Relaxed structures: GaInPAs

Hydrostatic pressure was applied to GaInPAs. The atoms and the lattice relaxed at each pressure.

GaInPAs (Pmm2), at 0.5 GPa, relaxed in HSE06 (VASP):
{"group": "Pmm2", "cell": {"a": 4.054, "b": 4.079, "c": 5.805}, "sites": [["As", "1c", 0.5, 0, 0.2704], ["Ga", "1d", 0.5, 0.5, 0.5076], ["In", "1a", 0, 0, 0.9912], ["P", "1b", 0, 0.5, 0.7308]]}

GaInPAs (Pmm2), at 0.5 GPa, relaxed in PBEsol (Quantum ESPRESSO):
{"group": "Pmm2", "cell": {"a": 4.043, "b": 4.07, "c": 5.783}, "sites": [["As", "1c", 0.5, 0, 0.2712], ["Ga", "1d", 0.5, 0.5, 0.5079], ["In", "1a", 0, 0, 0.9908], ["P", "1b", 0, 0.5, 0.73]]}

GaInPAs (Pmm2), at 0.5 GPa, relaxed in r2SCAN (VASP):
{"group": "Pmm2", "cell": {"a": 4.053, "b": 4.08, "c": 5.804}, "sites": [["As", "1c", 0.5, 0, 0.2713], ["Ga", "1d", 0.5, 0.5, 0.5076], ["In", "1a", 0, 0, 0.9911], ["P", "1b", 0, 0.5, 0.73]]}

GaInPAs (Pmm2), at 1 GPa, relaxed in HSE06 (VASP):
{"group": "Pmm2", "cell": {"a": 4.043, "b": 4.067, "c": 5.79}, "sites": [["As", "1c", 0.5, 0, 0.2704], ["Ga", "1d", 0.5, 0.5, 0.5076], ["In", "1a", 0, 0, 0.9912], ["P", "1b", 0, 0.5, 0.7308]]}

GaInPAs (Pmm2), at 1 GPa, relaxed in PBEsol (Quantum ESPRESSO):
{"group": "Pmm2", "cell": {"a": 4.034, "b": 4.061, "c": 5.77}, "sites": [["As", "1c", 0.5, 0, 0.2713], ["Ga", "1d", 0.5, 0.5, 0.5079], ["In", "1a", 0, 0, 0.9908], ["P", "1b", 0, 0.5, 0.7299]]}

GaInPAs (Pmm2), at 1 GPa, relaxed in r2SCAN (VASP):
{"group": "Pmm2", "cell": {"a": 4.043, "b": 4.07, "c": 5.792}, "sites": [["As", "1c", 0.5, 0, 0.2714], ["Ga", "1d", 0.5, 0.5, 0.5076], ["In", "1a", 0, 0, 0.9911], ["P", "1b", 0, 0.5, 0.7299]]}

GaInPAs (Pmm2), at 2 GPa, relaxed in HSE06 (VASP):
{"group": "Pmm2", "cell": {"a": 4.026, "b": 4.052, "c": 5.769}, "sites": [["As", "1c", 0.5, 0, 0.2707], ["Ga", "1d", 0.5, 0.5, 0.5077], ["In", "1a", 0, 0, 0.9911], ["P", "1b", 0, 0.5, 0.7305]]}

GaInPAs (Pmm2), at 2 GPa, relaxed in PBEsol (Quantum ESPRESSO):
{"group": "Pmm2", "cell": {"a": 4.015, "b": 4.043, "c": 5.746}, "sites": [["As", "1c", 0.5, 0, 0.2715], ["Ga", "1d", 0.5, 0.5, 0.508], ["In", "1a", 0, 0, 0.9907], ["P", "1b", 0, 0.5, 0.7298]]}

GaInPAs (Pmm2), at 2 GPa, relaxed in r2SCAN (VASP):
{"group": "Pmm2", "cell": {"a": 4.025, "b": 4.052, "c": 5.768}, "sites": [["As", "1c", 0.5, 0, 0.2716], ["Ga", "1d", 0.5, 0.5, 0.5076], ["In", "1a", 0, 0, 0.991], ["P", "1b", 0, 0.5, 0.7298]]}
